Relaxed structures: CuInO2

Shear strain was applied to CuInO2 between [11-20] and [1-100]. The strain is the decrease of the right angle between them, in hundredths of a radian. Only the atoms relaxed in the strained cells.

CuInO2 (R-3m), relaxed in PBEsol+D3(BJ) (VASP):
{"group": "R-3m", "cell": {"a": 3.28, "c": 17.28}, "sites": [["Cu", "3a", 0, 0, 0], ["In", "3b", 0, 0, 0.5], ["O", "6c", 0, 0, 0.1051]]}

CuInO2 (R-3m), +1.2% shear strain between [11-20] and [1-100], relaxed in HSE06 (our DFT code):
{"group": "P-1", "cell": {"a": 3.293, "b": 3.31, "c": 6.085, "alpha": 74.33, "beta": 74.36, "gamma": 60.52}, "sites": [["Cu", "1a", 0, 0, 0], ["In", "1h", 0.5, 0.5, 0.5], ["O", "2i", 0.106, 0.1052, 0.682]]}

CuInO2 (R-3m), +1.2% shear strain between [11-20] and [1-100], relaxed in PBEsol (our DFT code):
{"group": "P-1", "cell": {"a": 3.292, "b": 3.309, "c": 6.059, "alpha": 74.27, "beta": 74.29, "gamma": 60.52}, "sites": [["Cu", "1a", 0, 0, 0], ["In", "1h", 0.5, 0.5, 0.5], ["O", "2i", 0.1054, 0.1042, 0.6838]]}

CuInO2 (R-3m), +1.2% shear strain between [11-20] and [1-100], relaxed in r2SCAN (our DFT code):
{"group": "P-1", "cell": {"a": 3.29, "b": 3.307, "c": 6.077, "alpha": 74.32, "beta": 74.35, "gamma": 60.52}, "sites": [["Cu", "1a", 0, 0, 0], ["In", "1h", 0.5, 0.5, 0.5], ["O", "2i", 0.1056, 0.1045, 0.6832]]}

CuInO2 (R-3m), +1.2% shear strain between [11-20] and [1-100], relaxed in HISS (our DFT code):
{"group": "P-1", "cell": {"a": 3.27, "b": 3.287, "c": 6.062, "alpha": 74.38, "beta": 74.41, "gamma": 60.52}, "sites": [["Cu", "1a", 0, 0, 0], ["In", "1h", 0.5, 0.5, 0.5], ["O", "2i", 0.106, 0.1053, 0.6818]]}

CuInO2 (R-3m), +1.2% shear strain between [11-20] and [1-100], relaxed in LDA (CP2K):
{"group": "P-1", "cell": {"a": 3.275, "b": 3.292, "c": 6.035, "alpha": 74.28, "beta": 74.31, "gamma": 60.52}, "sites": [["Cu", "1a", 0, 0, 0], ["In", "1h", 0.5, 0.5, 0.5], ["O", "2i", 0.1055, 0.1041, 0.6834]]}

CuInO2 (R-3m), +2.4% shear strain between [11-20] and [1-100], relaxed in HSE06 (our DFT code):
{"group": "P-1", "cell": {"a": 3.276, "b": 3.31, "c": 6.082, "alpha": 74.43, "beta": 74.49, "gamma": 61.03}, "sites": [["Cu", "1a", 0, 0, 0], ["In", "1h", 0.5, 0.5, 0.5], ["O", "2i", 0.1059, 0.1045, 0.682]]}

CuInO2 (R-3m), +2.4% shear strain between [11-20] and [1-100], relaxed in PBEsol (our DFT code):
{"group": "P-1", "cell": {"a": 3.274, "b": 3.309, "c": 6.056, "alpha": 74.37, "beta": 74.43, "gamma": 61.03}, "sites": [["Cu", "1a", 0, 0, 0], ["In", "1h", 0.5, 0.5, 0.5], ["O", "2i", 0.1053, 0.1031, 0.6838]]}

CuInO2 (R-3m), +2.4% shear strain between [11-20] and [1-100], relaxed in r2SCAN (our DFT code):
{"group": "P-1", "cell": {"a": 3.273, "b": 3.308, "c": 6.074, "alpha": 74.42, "beta": 74.48, "gamma": 61.03}, "sites": [["Cu", "1a", 0, 0, 0], ["In", "1h", 0.5, 0.5, 0.5], ["O", "2i", 0.1055, 0.1035, 0.6832]]}

CuInO2 (R-3m), +2.4% shear strain between [11-20] and [1-100], relaxed in HISS (our DFT code):
{"group": "P-1", "cell": {"a": 3.253, "b": 3.287, "c": 6.059, "alpha": 74.48, "beta": 74.54, "gamma": 61.03}, "sites": [["Cu", "1a", 0, 0, 0], ["In", "1h", 0.5, 0.5, 0.5], ["O", "2i", 0.1059, 0.1046, 0.6818]]}

CuInO2 (R-3m), +2.4% shear strain between [11-20] and [1-100], relaxed in LDA (CP2K):
{"group": "P-1", "cell": {"a": 3.258, "b": 3.292, "c": 6.032, "alpha": 74.39, "beta": 74.45, "gamma": 61.03}, "sites": [["Cu", "1a", 0, 0, 0], ["In", "1h", 0.5, 0.5, 0.5], ["O", "2i", 0.1054, 0.1028, 0.6834]]}

CuInO2 (R-3m), +3.6% shear strain between [11-20] and [1-100], relaxed in HSE06 (our DFT code):
{"group": "P-1", "cell": {"a": 3.259, "b": 3.311, "c": 6.079, "alpha": 74.53, "beta": 74.62, "gamma": 61.56}, "sites": [["Cu", "1a", 0, 0, 0], ["In", "1h", 0.5, 0.5, 0.5], ["O", "2i", 0.1057, 0.1037, 0.682]]}

CuInO2 (R-3m), +3.6% shear strain between [11-20] and [1-100], relaxed in PBEsol (our DFT code):
{"group": "P-1", "cell": {"a": 3.257, "b": 3.309, "c": 6.053, "alpha": 74.47, "beta": 74.56, "gamma": 61.56}, "sites": [["Cu", "1a", 0, 0, 0], ["In", "1h", 0.5, 0.5, 0.5], ["O", "2i", 0.1051, 0.1019, 0.6839]]}

CuInO2 (R-3m), +3.6% shear strain between [11-20] and [1-100], relaxed in r2SCAN (our DFT code):
{"group": "P-1", "cell": {"a": 3.256, "b": 3.308, "c": 6.071, "alpha": 74.53, "beta": 74.62, "gamma": 61.56}, "sites": [["Cu", "1a", 0, 0, 0], ["In", "1h", 0.5, 0.5, 0.5], ["O", "2i", 0.1053, 0.1025, 0.6832]]}

CuInO2 (R-3m), +3.6% shear strain between [11-20] and [1-100], relaxed in PBEsol+D3(BJ) (VASP):
{"group": "P-1", "cell": {"a": 3.229, "b": 3.28, "c": 6.054, "alpha": 74.62, "beta": 74.7, "gamma": 61.56}, "sites": [["Cu", "1a", 0, 0, 0], ["In", "1h", 0.5, 0.5, 0.5], ["O", "2i", 0.1049, 0.1008, 0.6847]]}

CuInO2 (R-3m), +3.6% shear strain between [11-20] and [1-100], relaxed in HISS (our DFT code):
{"group": "P-1", "cell": {"a": 3.236, "b": 3.287, "c": 6.056, "alpha": 74.59, "beta": 74.68, "gamma": 61.56}, "sites": [["Cu", "1a", 0, 0, 0], ["In", "1h", 0.5, 0.5, 0.5], ["O", "2i", 0.1057, 0.1039, 0.6818]]}

CuInO2 (R-3m), +3.6% shear strain between [11-20] and [1-100], relaxed in LDA (CP2K):
{"group": "P-1", "cell": {"a": 3.241, "b": 3.293, "c": 6.029, "alpha": 74.49, "beta": 74.58, "gamma": 61.56}, "sites": [["Cu", "1a", 0, 0, 0], ["In", "1h", 0.5, 0.5, 0.5], ["O", "2i", 0.1052, 0.1015, 0.6835]]}
